Trigonal Sc3Fe2Co6Ni from first principles

Sc3Fe2Co6Ni was built from Y3Fe2Co6Ni (R-3m) by replacing Y by Sc.

Method
VASP relaxed the cell in r2SCAN, with PBE PAW potentials (Sc_sv, Fe, Co, Ni), a 500 eV cutoff, Gaussian smearing of 0.1 eV. That geometry also served for PBEsol+SOC (VASP). A copy was also relaxed with PBEsol (VASP) and the machine-learned potential PET-OMat-S.

Computing times, on virtual CPUs of a shared Intel Xeon server
Method | k-points | One run
r2SCAN (VASP) | 7×7×7 | not given
PBEsol (VASP) | 7×7×7 | not given
PBEsol+SOC (VASP) | 7×7×7 | not given
PET-OMat-S | n/a | under 1 s on 1 CPU
PBEsol+DMFT (w2dynamics) | 8×8×8 | 10 min on 16 CPUs
One run is the wall time to compute the 12-atom cell from scratch, at fixed geometry with those k-points, plus any analysis of its bands, orbitals and charges, which differs between methods. DMFT's k-points and times are for primitive cells, which can have fewer atoms, and one run covers its bands and all the iterations of its loop.

r2SCAN tends to overstate a metal's moments. The density of states is a broadened average over interpolated bands, and can be 20% or more from the value at the Fermi level itself. The spins were started parallel, and another order may lie lower.

Structure
Trigonal, R-3m (No. 166, hexagonal axes), with a = 4.861 Å, c = 23.659 Å
Fe 6c (0, 0, 0.3352)
Co 18h (0.5032, 0.0064, 0.0831)
Ni 3b (0, 0, 1/2)
Sc 3a (0, 0, 0), 6c (0, 0, 0.1422)

Stability
At 0 K, PET-OMat-S finds no imaginary vibration in a supercell of 48 atoms.

Properties
Property | r2SCAN | PBEsol | PBEsol+SOC | PET-OMat-S
Formation energy (eV/atom) | −0.230 | −0.260 | n/a | −0.261
Spin moment per atom (μB) | 1.08 | 0.82 | 0.95 | n/a
Volume per atom (Å³) | 13.45 | 12.75 | n/a | 13.34
Bulk modulus (GPa) | n/a | n/a | n/a | 128
Density of states within 0.4 eV of E_F (states/eV per atom) | 0.93 | 1.27 | 1.23 | n/a

It has no band gap in r2SCAN, and the states at the Fermi level are mainly Co d. Dynamical mean-field theory (PBEsol+DMFT in w2dynamics; U = 7.3 eV and J = 0.88 eV on Co d; U = 6.6 eV and J = 0.82 eV on Fe d; U = 8.5 eV and J = 0.93 eV on Ni d) describes the paramagnet at 600 K. Such results depend on U and J. The paramagnet is a metal whose quasiparticles are damped, so its mass enhancement is rough. It has a mass enhancement of 2.4 and unscreened d moments of up to 1.6 μB.